Computed properties of CsRb3Ga4S8 (C2)

This crystal was modelled from CsGaS2 (C2/c) by replacing 75% of the Cs by Rb in an ordered pattern.

Method
Structure relaxed by r2SCAN in the program VASP. Also run on that structure: the hybrid r2SCAN0 (VASP). Relaxed separately: PBE (GPAW).

Computing times, on virtual CPUs of a shared server
Method | k-points | One run
r2SCAN (VASP) | 4×3×3 | not given
r2SCAN (GPAW) | 4×3×3 | 6.3 min on 8 CPUs
PBE (GPAW) | 4×3×3 | 4.1 min on 2 CPUs
r2SCAN0 (VASP) | 2×2×2 | not given
One run is the wall time to compute the 16-atom cell from scratch, at fixed geometry with those k-points, plus any analysis of its bands, orbitals and charges, which differs between methods.

The formation energy's elemental references include the S8 molecule. In r2SCAN, the valence edge lies off the points of symmetry and was only roughly located, which at times puts the hole mass 10% or more off.

Properties
Property | Method and value
Band gap (eV) | r2SCAN gives 3.63, r2SCAN0 gives 5.21, PBE gives 2.90
Formation energy (eV/atom) | r2SCAN gives −1.223, PBE gives −1.046
Volume per atom (Å³) | r2SCAN gives 29.57, PBE gives 31.19
Harmonic-mean electron mass (m_e) | PBE gives 0.328
Harmonic-mean hole mass (m_e) | r2SCAN gives 1.77, PBE gives 3.56

In r2SCAN the gap is nearly direct in this ordered cell; the valence edge is mainly S p; the conduction edge is mainly S s and Ga s.

Stability
At 0 K, the machine-learned potential PET-OMat-S finds no imaginary vibration at the zone centre.

Structure
data_CsRb3Ga4S8
_symmetry_space_group_name_H-M 'C2'
_symmetry_Int_Tables_number 5
_cell_length_a 11.072
_cell_length_b 11.766
_cell_length_c 7.48
_cell_angle_alpha 90
_cell_angle_beta 103.85
_cell_angle_gamma 90
loop_
_atom_site_label
_atom_site_fract_x
_atom_site_fract_y
_atom_site_fract_z
S1 0.0702 0.0261 0.2607
S2 0.4235 0.0168 0.2457
S3 0.3246 0.2275 0.5089
S4 0.3224 0.7293 0.0053
Ga1 0.2493 0.12 0.2515
Ga2 0 0.6269 0.5
Ga3 0 0.1325 0
Rb1 0 0.2658 0.5
Cs1 0 0.7677 0
Rb2 0.2497 0.4838 0.252

Cs has 8 S at 3.59 to 3.75 Å.